Tetragonal IrCo4 from first principles

IrCo4 was modelled from RhCo4 (I4/mmm; itself made from Co by substitution) by replacing Rh by Ir.

VASP relaxed the cell in PBEsol, with PBE PAW potentials (Co, Ir), a 450 eV cutoff, Gaussian smearing of 0.1 eV. A copy was also relaxed with the machine-learned potential MACE-MPA-0.

Computing times, on virtual CPUs of a shared server
Method | k-points | One run
PBEsol (VASP) | 14×14×14 | 3.9 min on 2 CPUs
MACE-MPA-0 | n/a | under 1 s on 1 CPU
One run is the wall time to compute the 5-atom cell from scratch, at fixed geometry with those k-points, plus any analysis of its bands, orbitals and charges, which differs between methods.

The plasma energy is the unscreened one, from the bands' slopes on the Fermi surface, which was sampled on a fine grid of its own, and not on the k-mesh. It is not the plasmon's energy, which is shifted by transitions between bands. Among metals that have been measured, Drude fits to optical data mostly come within 10% of such values for simple and noble metals. They are up to about 40% lower for transition metals and their compounds, and lower still for strongly correlated ones. The mean over directions is a root mean square. Spin-orbit coupling can matter with Ir: in tests on metals with 5d elements, it lowered the plasma energy by 5% typically and 17% at most. Bulk IrCo4 was computed with parallel spins. At its relaxed geometry under PBEsol, the lower of two antiparallel starts ends within 15 meV per magnetic atom, so the true order is left open.

The crystal is tetragonal (I4/mmm). Its primitive cell in extended XYZ format, in Å:
5
Lattice="0 -2.5614 0 -2.5614 0 0 1.2807 -1.2807 -8.5277" pbc="T T T"
Co 0 -2.561 -5.076
Co -1.281 -1.281 -6.704
Co 0 -2.561 -1.824
Co -1.281 -1.281 -3.452
Ir -1.281 -1.281 0

Property | Method and value
Formation energy (eV/atom) | PBEsol gives 0.070, MACE-MPA-0 gives 0.063
Spin moment per atom (μB) | PBEsol gives 1.19
Volume per atom (Å³) | PBEsol gives 11.19, MACE-MPA-0 gives 11.79
Drude plasma energy (mean over directions), in eV | PBEsol gives 5.56

It has no band gap in PBEsol, and the states at the Fermi level are mainly Co d. In Quantum ESPRESSO, PBEsol gives a spin moment per atom of 1.33 μB.

At 0 K, MACE-MPA-0 finds no imaginary vibration in a supercell of 80 atoms. In PBEsol it is unstable against its elements.